Relaxed structures: Nb5CN4

Hydrostatic pressure was applied to Nb5CN4. The atoms and the lattice relaxed at each pressure.

Nb5CN4 (R-3m), at 1.5 GPa, relaxed in r2SCAN (VASP):
{"group": "R-3m", "cell": {"a": 3.128, "c": 38.296}, "sites": [["C", "3a", 0, 0, 0], ["N", "6c", 0, 0, 0.1989], ["N", "6c", 0, 0, 0.4012], ["Nb", "3b", 0, 0, 0.5], ["Nb", "6c", 0, 0, 0.1017], ["Nb", "6c", 0, 0, 0.3019]]}

Nb5CN4 (R-3m), at 1.5 GPa, relaxed in PBEsol (VASP):
{"group": "R-3m", "cell": {"a": 3.1, "c": 38.071}, "sites": [["C", "3a", 0, 0, 0], ["N", "6c", 0, 0, 0.1992], ["N", "6c", 0, 0, 0.4009], ["Nb", "3b", 0, 0, 0.5], ["Nb", "6c", 0, 0, 0.1011], ["Nb", "6c", 0, 0, 0.3011]]}
